Relaxed structures: La2Rh3Al

One point defect at a time was put into La2Rh3Al: La vacancy; H interstitial. The perfect cell has 24 atoms. Its lattice was held, and the atoms relaxed.

La2Rh3Al (R-3m), relaxed in r2SCAN:
{"group": "R-3m", "cell": {"a": 5.815, "c": 11.781}, "sites": [["Al", "3a", 0, 0, 0], ["La", "6c", 0, 0, 0.3643], ["Rh", "9d", 0, 0.5, 0.5]]}

La2Rh3Al (R-3m), relaxed in r2SCAN+SOC:
{"group": "R-3m", "cell": {"a": 5.813, "c": 11.79}, "sites": [["Al", "3a", 0, 0, 0], ["La", "6c", 0, 0, 0.3645], ["Rh", "9d", 0, 0.5, 0.5]]}

A neutral La vacancy in La2Rh3Al (R-3m), 24-atom cell, relaxed in r2SCAN:
{"group": "R3m", "cell": {"a": 11.63, "c": 11.781}, "sites": [["Al", "3a", 0, 0, 0.996], ["Al", "9b", 0.0003, 0.5002, 0.9945], ["La", "3a", 0, 0, 0.4802], ["La", "9b", 0.0148, 0.5074, 0.3561], ["La", "9b", 0.1706, 0.3413, 0.9653], ["Rh", "9b", 0.08, 0.1599, 0.1669], ["Rh", "9b", 0.1613, 0.0806, 0.826], ["Rh", "18c", 0.0768, 0.4097, 0.1607]]}

A neutral La vacancy in La2Rh3Al (R-3m), 24-atom cell, relaxed in PBEsol:
{"group": "R3m", "cell": {"a": 11.444, "c": 11.78}, "sites": [["Al", "3a", 0, 0, 0.995], ["Al", "9b", 0, 0.5, 0.9944], ["La", "3a", 0, 0, 0.4891], ["La", "9b", 0.0124, 0.5062, 0.3586], ["La", "9b", 0.1717, 0.3435, 0.9627], ["Rh", "9b", 0.0805, 0.161, 0.1652], ["Rh", "9b", 0.1614, 0.0807, 0.825], ["Rh", "18c", 0.0763, 0.4094, 0.1608]]}

A neutral La vacancy in La2Rh3Al (R-3m), 24-atom cell, relaxed in r2SCAN+SOC:
{"group": "R3m", "cell": {"a": 11.626, "c": 11.79}, "sites": [["Al", "3a", 0, 0, 0.9966], ["Al", "9b", 0.0004, 0.5002, 0.9948], ["La", "3a", 0, 0, 0.4764], ["La", "9b", 0.0158, 0.5079, 0.3559], ["La", "9b", 0.1704, 0.3407, 0.9649], ["Rh", "9b", 0.0799, 0.1597, 0.1676], ["Rh", "9b", 0.1614, 0.0807, 0.8268], ["Rh", "18c", 0.0768, 0.4094, 0.1606]]}

A neutral H interstitial in La2Rh3Al (R-3m), 24-atom cell, relaxed in r2SCAN:
25
Lattice="5.815 -3.3573 3.9271 0 6.7146 3.9271 -5.815 -3.3573 3.9271" pbc="T T T"
Al -0.031 -0.001 0.042
Rh -0.034 -1.683 2.001
Rh 1.41 0.841 2.003
La -2.942 -1.679 3.623
La 2.877 -1.693 3.553
La 0.03 3.32 3.672
Al -0.038 -3.356 3.976
Al -2.94 1.676 3.969
Al 2.864 1.684 3.957
La -0.051 -0.024 4.308
Rh -0.039 -5.03 5.926
Rh 1.412 -2.517 5.926
Rh 4.303 -2.539 5.916
Rh 2.817 -0.059 5.904
Rh -2.948 0.007 5.93
Rh -1.485 2.52 5.928
Rh -1.485 -2.52 5.952
Rh 1.429 2.512 5.956
H 4.223 0.899 6.11
La -0.021 0.004 7.481
La -2.929 1.705 8.235
La -0.013 -3.37 8.263
La 2.857 1.688 8.325
Rh -1.465 -0.761 9.832
Rh 1.426 -0.809 9.843

A neutral H interstitial in La2Rh3Al (R-3m), 24-atom cell, relaxed in PBEsol:
25
Lattice="5.722 -3.3036 3.9266 0 6.6072 3.9266 -5.722 -3.3036 3.9266" pbc="T T T"
Al -0.03 -0.002 0.043
Rh -0.036 -1.654 2.001
Rh 1.39 0.828 2.003
La 2.828 -1.663 3.527
La -2.898 -1.65 3.582
La 0.04 3.261 3.642
Al -0.037 -3.302 3.973
Al -2.892 1.65 3.969
Al 2.826 1.652 3.961
La -0.056 -0.027 4.34
Rh -0.035 -4.948 5.926
Rh -1.462 -2.479 5.947
Rh 1.389 -2.481 5.926
Rh 4.238 -2.492 5.917
Rh 2.757 -0.057 5.903
Rh -2.901 0.004 5.93
Rh -1.464 2.481 5.928
Rh 1.401 2.475 5.951
H 4.169 0.877 6.113
La -0.024 0.005 7.453
La -0.01 -3.318 8.296
La -2.883 1.684 8.266
La 2.818 1.657 8.341
Rh 1.399 -0.802 9.844
Rh -1.45 -0.737 9.829

A neutral H interstitial in La2Rh3Al (R-3m), 24-atom cell, relaxed in r2SCAN+SOC:
25
Lattice="5.813 -3.3562 3.9298 0 6.7123 3.9298 -5.813 -3.3562 3.9298" pbc="T T T"
Al -0.031 -0.001 0.042
Rh -0.034 -1.682 2.002
Rh 1.41 0.841 2.004
La -2.941 -1.678 3.623
La 2.876 -1.692 3.554
La 0.03 3.319 3.673
Al -0.037 -3.355 3.978
Al -2.939 1.675 3.972
Al 2.864 1.683 3.96
La -0.051 -0.025 4.312
Rh -0.039 -5.028 5.93
Rh 1.412 -2.517 5.93
Rh 4.302 -2.538 5.92
Rh 2.816 -0.059 5.909
Rh -2.947 0.007 5.934
Rh -1.484 2.519 5.932
Rh -1.485 -2.519 5.955
Rh 1.429 2.511 5.96
H 4.221 0.899 6.119
La -0.021 0.004 7.484
La -2.928 1.705 8.242
La -0.013 -3.368 8.271
La 2.857 1.687 8.332
Rh -1.465 -0.761 9.838
Rh 1.425 -0.809 9.85
